Ir6Pt4NiPd (P-1)

This crystal was built from Ru3Pt2Ni (C2/m; itself made from Pt by substitution) by replacing Ru by Ir, then replacing 50% of the Ni by Pd in an ordered pattern.

How was it computed?
r2SCAN: meta-GGA DFT (our DFT code), gave the structure
HSE06: hybrid DFT (our DFT code), relaxed for itself
PBEsol: plane-wave DFT (our DFT code), relaxed for itself

Computing times, on virtual CPUs of a shared AMD EPYC server
Method | k-points | One run
r2SCAN (our DFT code) | 7×6×6 | 2.2 min on 2 CPUs
r2SCAN (VASP) | 7×6×6 | not given
PBEsol (our DFT code) | 7×6×6 | 83 s on 2 CPUs
MS0 (VASP) | 7×6×6 | not given
r2SCAN+rVV10 (our DFT code) | 7×6×6 | 74 s on 2 CPUs
HSE06 (our DFT code) | 7×6×6 | 2.4 min on 12 CPUs
One run is the wall time to compute the 12-atom cell from scratch, at fixed geometry with those k-points, plus any analysis of its bands, orbitals and charges, which differs between methods.

The properties listed below are for a state with no moment on Ni. HSE06 tends to make a metal's bands too wide and its moments too large, so a GGA is often nearer to measurement. The density of states is a broadened average over interpolated bands, and can be 20% or more from the value at the Fermi level itself.

Where are the atoms?
The crystal is triclinic (P-1). Its primitive cell in POSCAR format:
Ir6Pt4NiPd
1.0
0.0006 -5.4669 -0.0022
5.9408 1.3661 -0.0092
-1.2593 -2.7312 5.2982
Pd Ni Ir Pt
1 1 6 4
Direct
0 0 0
0.5 0 0
0.66 0.3291 0.3402
0.1639 0.3306 0.3414
0.7457 0.9999 0.5095
0.2543 0.0001 0.4905
0.8361 0.6694 0.6586
0.34 0.6709 0.6598
0.4169 0.329 0.8345
0.9133 0.3316 0.8359
0.0867 0.6684 0.1641
0.5831 0.671 0.1655

What does the calculation predict?
Property | r2SCAN | HSE06 | PBEsol
Formation energy (eV/atom) | 0.067 | 0.079 | 0.057
Volume per atom (Å³) | 14.34 | 14.16 | 14.14
Bulk modulus (GPa) | n/a | n/a | 322
Density of states within 0.4 eV of E_F (states/eV per atom) | 1.23 | 0.85 | 1.28
Shear modulus (GPa) | n/a | n/a | 150

It has no band gap in r2SCAN, and the states at the Fermi level are mainly Ir d and Pt d. It has none in HSE06 either. The machine-learned potential SevenNet-l3i5 disagrees on the shear modulus, giving 87 GPa.

What is known of its stability?
At 0 K, PBEsol finds no imaginary vibration at the zone centre. In r2SCAN it is unstable against its elements.